Computed properties of UFe2P2 (P4/nmm)

UFe2P2 was built from UCo2P2 (P4/nmm) by replacing Co by Fe.

The geometry is from PBEsol (our DFT code, 420 eV cutoff) under symmetry constraints. Single-point runs followed with LDA+SOC (VASP).

Computing times, on virtual CPUs of a shared AMD EPYC server
Method | k-points | One run
PBEsol (our DFT code) | 9×9×4 | 3.1 min on 1 CPU
LDA+SOC (VASP) | 9×9×4 | not given
One run is the wall time to compute the 10-atom cell from scratch, at fixed geometry with those k-points, plus any analysis of its bands, orbitals and charges, which differs between methods.

The formation energy's elemental references include orthorhombic P. In compounds of U, Np and Pu the orbital moment opposes the spin and is usually the larger, so a spin moment doesn't compare with a measured moment. Several 5f metals to which DFT gives moments, such as δ-Pu and UAl2, really have no magnetic order. Spin-orbit coupling is strong in a 5f shell, and a method leaves it out unless its name or settings say otherwise. PBEsol: Without a Hubbard U, the 5f levels lie too near the Fermi level, and PBEsol's volumes for magnetic 5f compounds are typically 4 to 5% below the measured ones. LDA+SOC: Without a Hubbard U, the 5f levels lie too near the Fermi level. The spins were started parallel, and another order may lie lower.

Property | Method and value
Formation energy (eV/atom) | PBEsol gives −0.897
Spin moment per atom (μB) | PBEsol gives 0.05, LDA+SOC gives 0.01
Volume per atom (Å³) | PBEsol gives 13.15
Bulk modulus (GPa) | PBEsol gives 231

It has no band gap in PBEsol, and the states at the Fermi level are mainly U f and Fe d. The machine-learned potential MACE-MPA-0 disagrees on the bulk modulus, giving 173 GPa. r2SCAN in our DFT code has no result, as it didn't converge within the allowed steps. The hybrid HSE06 in our DFT code has no result, as its electronic state failed the program's own checks.

At 0 K, PBEsol finds no imaginary vibration at the zone centre.

The crystal is tetragonal (P4/nmm). Its primitive cell in JSON:
{"lattice_angstrom": [[3.8629, 0.0, 0.0], [0.0, 3.8629, 0.0], [0.0, 0.0, 8.8134]], "species": ["P", "P", "P", "P", "Fe", "Fe", "Fe", "Fe", "U", "U"], "fractional": [[0.0, 0.5, 0.3667], [0.5, 0.5, 0.0], [0.5, 0.0, 0.6333], [0.0, 0.0, 0.0], [0.0, 0.5, 0.1188], [0.5, 0.0, 0.8812], [0.0, 0.0, 0.5], [0.5, 0.5, 0.5], [0.5, 0.0, 0.2475], [0.0, 0.5, 0.7525]]}